Relaxed structures: ZrTiTe4

In ZrTiTe4, one Zr atom in 4 was replaced by Sc, Sb or Bi. All runs used one cell of 24 atoms, in which the atoms and the lattice relaxed.

Sc substituting for Zr in ZrTiTe4 (P2/m), 1 in 4, relaxed in r2SCAN+rVV10:
{"group": "C2/m", "cell": {"a": 13.221, "b": 15.607, "c": 9.454, "beta": 134.35}, "sites": [["Sc", "2a", 0, 0, 0], ["Te", "4i", 0.1997, 0, 0.6561], ["Te", "4i", 0.2001, 0.5, 0.6546], ["Te", "8j", 0.0428, 0.1251, 0.821], ["Te", "8j", 0.0446, 0.375, 0.8242], ["Te", "8j", 0.2, 0.2509, 0.6564], ["Ti", "8j", 0.2486, 0.1246, 0.4974], ["Zr", "2b", 0, 0.5, 0], ["Zr", "4g", 0, 0.2494, 0]]}

Sc substituting for Zr in ZrTiTe4 (P2/m), 1 in 4, relaxed in rVV10:
{"group": "C2/m", "cell": {"a": 13.253, "b": 15.755, "c": 9.513, "beta": 134.13}, "sites": [["Sc", "2a", 0, 0, 0], ["Te", "4i", 0.0418, 0.5, 0.3437], ["Te", "4i", 0.0435, 0, 0.3446], ["Te", "8j", 0.0418, 0.2492, 0.3434], ["Te", "8j", 0.222, 0.375, 0.1753], ["Te", "8j", 0.2229, 0.125, 0.1781], ["Ti", "8j", 0.2488, 0.1246, 0.4974], ["Zr", "2b", 0, 0.5, 0], ["Zr", "4g", 0, 0.2496, 0]]}

Sb substituting for Zr in ZrTiTe4 (P2/m), 1 in 4, relaxed in r2SCAN+rVV10:
{"group": "C2/m", "cell": {"a": 13.167, "b": 15.762, "c": 9.482, "beta": 133.82}, "sites": [["Sb", "2a", 0, 0, 0], ["Te", "4i", 0.0428, 0.5, 0.3429], ["Te", "4i", 0.0551, 0, 0.3604], ["Te", "8j", 0.0424, 0.2469, 0.3416], ["Te", "8j", 0.2192, 0.3761, 0.1724], ["Te", "8j", 0.2264, 0.1304, 0.1887], ["Ti", "8j", 0.2469, 0.3739, 0.4967], ["Zr", "2b", 0, 0.5, 0], ["Zr", "4g", 0, 0.2528, 0]]}

Sb substituting for Zr in ZrTiTe4 (P2/m), 1 in 4, relaxed in rVV10:
{"group": "C2/m", "cell": {"a": 13.177, "b": 15.94, "c": 9.545, "beta": 133.44}, "sites": [["Sb", "2a", 0, 0, 0], ["Te", "4i", 0.0409, 0.5, 0.3426], ["Te", "4i", 0.0541, 0, 0.3634], ["Te", "8j", 0.0407, 0.2463, 0.3409], ["Te", "8j", 0.2204, 0.3762, 0.1712], ["Te", "8j", 0.23, 0.1317, 0.1906], ["Ti", "8j", 0.2469, 0.3741, 0.4973], ["Zr", "2b", 0, 0.5, 0], ["Zr", "4g", 0, 0.2532, 0]]}

Bi substituting for Zr in ZrTiTe4 (P2/m), 1 in 4, relaxed in r2SCAN+rVV10:
{"group": "C2/m", "cell": {"a": 13.207, "b": 15.784, "c": 9.513, "beta": 133.79}, "sites": [["Bi", "2a", 0, 0, 0], ["Te", "4i", 0.0429, 0.5, 0.3426], ["Te", "4i", 0.0577, 0, 0.3696], ["Te", "8j", 0.043, 0.2456, 0.3408], ["Te", "8j", 0.2175, 0.3759, 0.1711], ["Te", "8j", 0.2322, 0.1336, 0.1943], ["Ti", "8j", 0.2468, 0.3744, 0.4979], ["Zr", "2b", 0, 0.5, 0], ["Zr", "4g", 0, 0.2519, 0]]}

Bi substituting for Zr in ZrTiTe4 (P2/m), 1 in 4, relaxed in rVV10:
{"group": "C2/m", "cell": {"a": 13.212, "b": 15.966, "c": 9.576, "beta": 133.44}, "sites": [["Bi", "2a", 0, 0, 0], ["Te", "4i", 0.0409, 0.5, 0.3422], ["Te", "4i", 0.0564, 0, 0.3715], ["Te", "8j", 0.0413, 0.2452, 0.3402], ["Te", "8j", 0.2189, 0.3761, 0.1701], ["Te", "8j", 0.2351, 0.1345, 0.1955], ["Ti", "8j", 0.2469, 0.3745, 0.4983], ["Zr", "2b", 0, 0.5, 0], ["Zr", "4g", 0, 0.2524, 0]]}
